Relaxed structures: ScAlO3

In ScAlO3, one Al atom in 8 was replaced by Ru or Ag. All runs used one cell of 40 atoms, in which the atoms and the lattice relaxed.

Ru substituting for Al in ScAlO3 (Pnma), 1 in 8, spin-polarized, relaxed in HSE06:
40
Lattice="-5.2468 0.0199 -4.9495 5.2389 0.0094 -4.9412 0.0072 -7.2638 0.0215" pbc="T T T"
O 0.287 -1.875 -9.204
O -1.035 -4.077 -8.365
O -1.059 -6.733 -8.246
Sc 0.374 -5.403 -7.506
Sc -0.372 -1.809 -7.266
O -2.889 -5.42 -6.789
O 2.377 -5.419 -6.784
O 1.018 -3.172 -6.454
O 1.001 -0.438 -6.477
O -1.596 -3.162 -5.892
O 3.644 -3.13 -5.886
O 3.562 -0.458 -5.921
O -1.618 -0.432 -5.873
O -0.236 -5.427 -5.523
Sc -2.986 -1.812 -5.051
Sc 2.241 -1.809 -5.037
Al 0 -3.617 -4.935
Al -0.004 0.015 -4.945
Sc -2.242 -5.425 -4.832
Sc 2.985 -5.423 -4.818
O 0.236 -1.808 -4.346
O 1.617 -6.803 -3.996
O -3.645 -4.104 -3.983
O 1.595 -4.073 -3.977
O -3.562 -6.776 -3.948
O -1.001 -6.796 -3.392
O -1.019 -4.062 -3.415
O -2.378 -1.816 -3.085
O 2.889 -1.815 -3.081
Sc 0.372 -5.426 -2.603
Al -2.62 -3.622 -2.464
Al 2.623 -3.627 -2.46
Al -2.623 0.01 -2.475
Al 2.619 0.005 -2.471
Sc -0.374 -1.831 -2.363
O 1.058 -0.502 -1.623
O 1.034 -3.158 -1.504
O -0.288 -5.359 -0.665
Al 0.004 -3.632 0.011
Ru 0 0 0

Ru substituting for Al in ScAlO3 (Pnma), 1 in 8, spin-polarized, relaxed in PBEsol:
40
Lattice="-5.2748 0.0286 -4.9549 5.2486 0.0254 -4.9272 0.0023 -7.2308 0.0397" pbc="T T T"
O 0.273 -1.826 -9.182
O -1.05 -4.05 -8.35
O -1.065 -6.708 -8.211
Sc 0.369 -5.377 -7.507
Sc -0.399 -1.781 -7.244
O -2.913 -5.377 -6.775
O 2.366 -5.371 -6.764
O 0.985 -0.415 -6.48
O 1.006 -3.134 -6.445
O -1.618 -3.126 -5.875
O 3.644 -3.097 -5.854
O -1.64 -0.412 -5.867
O 3.535 -0.417 -5.888
O -0.249 -5.392 -5.515
Sc -3.006 -1.78 -5.027
Sc 2.232 -1.78 -5.016
Al -0.012 -3.588 -4.921
Al -0.013 0.027 -4.941
Sc -2.256 -5.397 -4.827
Sc 2.983 -5.396 -4.816
O 0.225 -1.785 -4.327
O -3.559 -6.76 -3.955
O 1.616 -6.765 -3.975
O -3.668 -4.08 -3.988
O 1.594 -4.05 -3.968
O -1.009 -6.762 -3.362
O -1.029 -4.043 -3.398
O -2.39 -1.806 -3.078
O 2.889 -1.799 -3.067
Sc 0.375 -5.396 -2.598
Al -2.636 -3.601 -2.458
Al -2.637 0.014 -2.477
Al 2.624 0.013 -2.464
Al 2.625 -3.603 -2.444
Sc -0.393 -1.799 -2.335
O 1.041 -0.469 -1.632
O 1.026 -3.127 -1.493
O -0.297 -5.351 -0.661
Al 0.001 -3.615 0.02
Ru 0 0 0

Ru substituting for Al in ScAlO3 (Pnma), 1 in 8, spin-polarized, relaxed in r2SCAN:
40
Lattice="-5.2658 0.0212 -4.9593 5.2545 0.0171 -4.9472 0.0029 -7.2558 0.0282" pbc="T T T"
O 0.278 -1.864 -9.212
O -1.042 -4.067 -8.376
O -1.065 -6.733 -8.239
Sc 0.373 -5.397 -7.516
Sc -0.382 -1.798 -7.271
O -2.899 -5.408 -6.801
O 2.386 -5.404 -6.796
O 1.017 -3.167 -6.464
O 0.999 -0.423 -6.491
O -1.607 -3.157 -5.896
O 3.652 -3.122 -5.887
O -1.629 -0.419 -5.879
O 3.559 -0.44 -5.923
O -0.236 -5.417 -5.522
Sc -3.002 -1.8 -5.05
Sc 2.242 -1.801 -5.036
Al -0.006 0.019 -4.953
Al -0.004 -3.609 -4.939
Sc -2.251 -5.417 -4.842
Sc 2.994 -5.417 -4.828
O 0.227 -1.8 -4.356
O -3.567 -6.778 -3.955
O 1.621 -6.798 -3.999
O -3.661 -4.095 -3.991
O 1.598 -4.06 -3.982
O -1.007 -6.795 -3.387
O -1.025 -4.051 -3.415
O -2.394 -1.813 -3.083
O 2.89 -1.81 -3.077
Sc 0.373 -5.419 -2.608
Al -2.631 -3.617 -2.466
Al 2.629 -3.619 -2.46
Al -2.633 0.011 -2.48
Al 2.627 0.009 -2.474
Sc -0.382 -1.821 -2.362
O 1.057 -0.484 -1.64
O 1.034 -3.15 -1.502
O -0.287 -5.353 -0.666
Al 0.001 -3.628 0.014
Ru 0 0 0

Ag substituting for Al in ScAlO3 (Pnma), 1 in 8, spin-polarized, relaxed in HSE06:
40
Lattice="-5.2621 0.0152 -4.9598 5.2555 -0.0153 -4.9527 0.0211 -7.3184 -0.0001" pbc="T T T"
O 0.327 -1.959 -9.205
O -1.033 -4.119 -8.39
O -1.087 -6.721 -8.261
Sc 0.392 -5.449 -7.517
Sc -0.362 -1.851 -7.274
O -2.912 -5.481 -6.805
O 2.394 -5.477 -6.795
O 1.029 -3.221 -6.475
O 0.993 -0.459 -6.498
O 3.535 -0.538 -5.963
O -1.591 -3.211 -5.918
O 3.662 -3.176 -5.915
O -1.608 -0.466 -5.893
O -0.227 -5.478 -5.542
Sc -2.971 -1.854 -5.09
Sc 2.252 -1.859 -5.057
Al 0.007 -3.659 -4.956
Al -0.003 0 -4.956
Sc -2.237 -5.46 -4.856
Sc 2.985 -5.464 -4.823
O 0.241 -1.841 -4.37
O 1.622 -6.852 -4.02
O -3.647 -4.142 -3.998
O 1.606 -4.108 -3.994
O -3.521 -6.78 -3.949
O -0.979 -6.86 -3.415
O -1.015 -4.098 -3.438
O -2.38 -1.842 -3.118
O 2.926 -1.837 -3.108
Sc 0.376 -5.468 -2.638
Al -2.621 -3.652 -2.48
Al 2.638 -3.667 -2.476
Al -2.631 0.008 -2.48
Al 2.628 -0.008 -2.476
Sc -0.378 -1.869 -2.396
O 1.102 -0.598 -1.652
O 1.047 -3.2 -1.523
O -0.313 -5.359 -0.708
Al 0.011 -3.659 0
Ag 0 0 0

Ag substituting for Al in ScAlO3 (Pnma), 1 in 8, spin-polarized, relaxed in PBEsol:
40
Lattice="-5.2718 0.0147 -4.9554 5.2636 -0.01 -4.9467 0.0171 -7.3159 0.0035" pbc="T T T"
O 0.335 -1.96 -9.177
O -1.033 -4.115 -8.373
O -1.096 -6.702 -8.241
Sc 0.395 -5.446 -7.512
Sc -0.368 -1.848 -7.262
O -2.923 -5.478 -6.79
O 2.393 -5.472 -6.779
O 1.026 -3.213 -6.471
O 0.992 -0.457 -6.498
O -1.601 -3.205 -5.904
O 3.663 -3.168 -5.9
O -1.614 -0.464 -5.882
O 3.533 -0.542 -5.95
O -0.23 -5.474 -5.54
Sc -2.984 -1.849 -5.087
Sc 2.247 -1.856 -5.049
Al -0.004 0.002 -4.951
Al 0.004 -3.656 -4.949
Sc -2.238 -5.455 -4.85
Sc 2.993 -5.462 -4.812
O 0.239 -1.837 -4.359
O 1.623 -6.847 -4.016
O -3.654 -4.143 -3.998
O 1.61 -4.106 -3.994
O -3.524 -6.769 -3.949
O -0.983 -6.854 -3.401
O -1.017 -4.098 -3.427
O -2.384 -1.839 -3.12
O 2.932 -1.833 -3.108
Sc 0.377 -5.464 -2.637
Al -2.627 -3.651 -2.476
Al 2.64 -3.663 -2.472
Al -2.636 0.007 -2.478
Al 2.632 -0.005 -2.473
Sc -0.386 -1.865 -2.386
O 1.105 -0.609 -1.658
O 1.042 -3.196 -1.526
O -0.326 -5.351 -0.721
Al 0.009 -3.658 0.002
Ag 0 0 0

Ag substituting for Al in ScAlO3 (Pnma), 1 in 8, spin-polarized, relaxed in r2SCAN:
40
Lattice="-5.2777 0.0166 -4.9665 5.2705 -0.0118 -4.9589 0.0197 -7.3188 0.0035" pbc="T T T"
O 0.328 -1.963 -9.21
O -1.037 -4.113 -8.397
O -1.095 -6.718 -8.259
Sc 0.394 -5.448 -7.523
Sc -0.364 -1.847 -7.282
O -2.918 -5.479 -6.815
O 2.405 -5.473 -6.806
O 1.031 -3.223 -6.483
O 0.993 -0.448 -6.511
O 3.534 -0.528 -5.965
O -1.599 -3.212 -5.922
O 3.671 -3.173 -5.919
O -1.613 -0.456 -5.897
O -0.223 -5.476 -5.542
Sc 2.255 -1.856 -5.058
Sc -2.982 -1.848 -5.093
Al 0.006 -3.657 -4.961
Al -0.004 0.002 -4.963
Sc -2.242 -5.458 -4.864
Sc 2.995 -5.466 -4.829
O 0.235 -1.838 -4.38
O 1.626 -6.858 -4.024
O -3.521 -6.786 -3.956
O -3.659 -4.141 -4.003
O 1.611 -4.102 -4
O -0.98 -6.866 -3.411
O -1.018 -4.092 -3.438
O -2.392 -1.841 -3.116
O 2.931 -1.836 -3.107
Sc 0.377 -5.467 -2.64
Al -2.629 -3.651 -2.481
Al 2.645 -3.665 -2.478
Al -2.639 0.008 -2.483
Al 2.635 -0.006 -2.479
Sc -0.381 -1.866 -2.399
O 1.108 -0.597 -1.662
O 1.049 -3.201 -1.525
O -0.315 -5.351 -0.712
Al 0.01 -3.659 0.002
Ag 0 0 0
